Relaxed structures: LiTiIrSi

In LiTiIrSi, one Li atom in 16 was replaced by Mg or Ca. All runs used one cell of 64 atoms, in which the atoms and the lattice relaxed.

Mg substituting for Li in LiTiIrSi (F-43m), 1 in 16, spin-polarized, relaxed in r2SCAN:
{"group": "I-43m", "cell": {"a": 11.932}, "sites": [["Ir", "8c", 0.2496, 0.2496, 0.7504], ["Ir", "12d", 0, 0.25, 0.5], ["Ir", "12e", 0, 0, 0.2491], ["Li", "6b", 0, 0, 0.5], ["Li", "24g", 0.0001, 0.2508, 0.7492], ["Mg", "2a", 0, 0, 0], ["Si", "8c", 0.1277, 0.1277, 0.8723], ["Si", "24g", 0.1247, 0.3752, 0.6248], ["Ti", "8c", 0.1279, 0.1279, 0.1279], ["Ti", "24g", 0.1246, 0.1246, 0.625]]}

Mg substituting for Li in LiTiIrSi (F-43m), 1 in 16, spin-polarized, relaxed in PBEsol:
{"group": "I-43m", "cell": {"a": 11.879}, "sites": [["Ir", "8c", 0.2496, 0.2496, 0.7504], ["Ir", "12d", 0, 0.25, 0.5], ["Ir", "12e", 0, 0, 0.2491], ["Li", "6b", 0, 0, 0.5], ["Li", "24g", 0.0001, 0.2508, 0.7492], ["Mg", "2a", 0, 0, 0], ["Si", "8c", 0.1278, 0.1278, 0.8722], ["Si", "24g", 0.1247, 0.3752, 0.6248], ["Ti", "8c", 0.1279, 0.1279, 0.1279], ["Ti", "24g", 0.1246, 0.1246, 0.625]]}

Ca substituting for Li in LiTiIrSi (F-43m), 1 in 16, relaxed in r2SCAN:
{"group": "I-43m", "cell": {"a": 11.968}, "sites": [["Ca", "2a", 0, 0, 0], ["Ir", "8c", 0.2497, 0.2497, 0.2497], ["Ir", "12d", 0, 0.25, 0.5], ["Ir", "12e", 0, 0, 0.2529], ["Li", "6b", 0, 0, 0.5], ["Li", "24g", 0.0001, 0.2512, 0.7488], ["Si", "8c", 0.1308, 0.1308, 0.8692], ["Si", "24g", 0.1244, 0.3756, 0.6244], ["Ti", "8c", 0.1287, 0.1287, 0.1287], ["Ti", "24g", 0.1243, 0.3753, 0.3753]]}

Ca substituting for Li in LiTiIrSi (F-43m), 1 in 16, relaxed in PBEsol:
{"group": "I-43m", "cell": {"a": 11.911}, "sites": [["Ca", "2a", 0, 0, 0], ["Ir", "8c", 0.2496, 0.2496, 0.2496], ["Ir", "12d", 0, 0.25, 0.5], ["Ir", "12e", 0, 0, 0.2527], ["Li", "6b", 0, 0, 0.5], ["Li", "24g", 0, 0.2512, 0.2512], ["Si", "8c", 0.1306, 0.1306, 0.8694], ["Si", "24g", 0.1244, 0.3755, 0.6245], ["Ti", "8c", 0.1285, 0.1285, 0.1285], ["Ti", "24g", 0.1243, 0.3753, 0.3753]]}
